Cu2ZnPd (Fm-3m)

This crystal was built from CuZn (Pm-3m) by replacing 50% of the Zn by Pd in an ordered pattern.

How was it computed?
Structure relaxed by r2SCAN in the program VASP. Relaxed separately: the machine-learned potential PET-OMAD-S.

Computing times, on virtual CPUs of a shared Intel Xeon server
Method | k-points | One run
r2SCAN (VASP) | 12×12×12 | not given
r2SCAN (GPAW) | 12×12×12 | 20 min on 4 CPUs
rSCAN (GPAW) | 12×12×12 | 15 min on 4 CPUs
PET-OMAD-S | n/a | under 1 s on 1 CPU
One run is the wall time to compute the 4-atom cell from scratch, at fixed geometry with those k-points, plus any analysis of its bands, orbitals and charges, which differs between methods.

A machine-learned potential finds that this structure, once disturbed, distorts and gains at least 45 meV per atom. The density of states is a broadened average over interpolated bands, and can be 20% or more from the value at the Fermi level itself.

Where are the atoms?
The crystal is cubic, Fm-3m (No. 225), with a = 5.910 Å. Its sites are Cu 8c (1/4, 1/4, 1/4); Pd 4a (0, 0, 0); Zn 4b (0, 0, 1/2).

What does the calculation predict?
Formation energy (eV/atom): r2SCAN gives −0.176, PET-OMAD-S gives −0.182
Volume per atom (Å³): r2SCAN gives 12.90, PET-OMAD-S gives 12.66
Density of states within 0.4 eV of E_F (states/eV per atom): r2SCAN gives 0.31

It has no band gap in r2SCAN.

What is known of its stability?
At 0 K, PBEsol in the program Quantum ESPRESSO finds almost no stiffness against one strain, though rev-vdW-DF2 in the program VASP finds no imaginary vibration at the zone centre.